Computed properties of V2Cr3 (I4/mmm)

The starting structure is a calculated one from the Alexandria database (agm005530219).

The geometry is from r2SCAN (our DFT code, 500 eV cutoff) under symmetry constraints. Values from the hybrid HSE06 (our DFT code), PBEsol (our DFT code) and the machine-learned potential MACE-MPA-0 follow a separate relaxation.

Computing times, on virtual CPUs of a shared AMD EPYC server
Method | k-points | One run
r2SCAN (our DFT code) | 13×13×13 | 46 s on 1 CPU
r2SCAN (VASP) | 13×13×13 | not given
PBEsol (our DFT code) | 13×13×13 | 37 s on 1 CPU
MS0 (VASP) | 13×13×13 | not given
r2SCAN+rVV10 (our DFT code) | 13×13×13 | 60 s on 1 CPU
HSE06 (our DFT code) | 11×11×11 | 36 s on 8 CPUs
MACE-MPA-0 | n/a | under 1 s on 1 CPU
One run is the wall time to compute the 5-atom cell from scratch, at fixed geometry with those k-points, plus any analysis of its bands, orbitals and charges, which differs between methods.

The properties listed below are for a state with no moment on Cr. HSE06 tends to make a metal's bands too wide and its moments too large, so a GGA is often nearer to measurement. The density of states is a broadened average over interpolated bands, and can be 20% or more from the value at the Fermi level itself.

The crystal is tetragonal (I4/mmm). Its primitive cell in fractional coordinates:
a, b, c = 2.878, 2.878, 7.51 Å; α, β, γ = 101.05°, 78.95°, 90°
V 0.4005 0.5995 0.1989
V 0.5995 0.4005 0.8011
Cr 0 0 0
Cr 0.2034 0.7966 0.5931
Cr 0.7966 0.2034 0.4069

Property | r2SCAN | HSE06 | PBEsol | MACE-MPA-0
Formation energy (eV/atom) | 0.064 | 0.503 | −0.093 | −0.076
Volume per atom (Å³) | 11.98 | 11.75 | 11.76 | 12.37
Bulk modulus (GPa) | n/a | n/a | 248 | 243
Density of states at E_F (states/eV per atom) | 0.65 | 0.52 | 0.64 | n/a
Shear modulus (GPa) | n/a | n/a | 89 | 97
Debye temperature from elasticity (K) | n/a | n/a | 514 | 539
Highest phonon at Γ (cm⁻¹) | 345 | 373 | 338 | 312

It has no band gap in r2SCAN, and the states at the Fermi level are mainly Cr d and V d. It has none in HSE06 either.

At 0 K, r2SCAN finds no imaginary vibration at the zone centre, though HSE06 finds it unstable against strain. In r2SCAN it is unstable against its elements.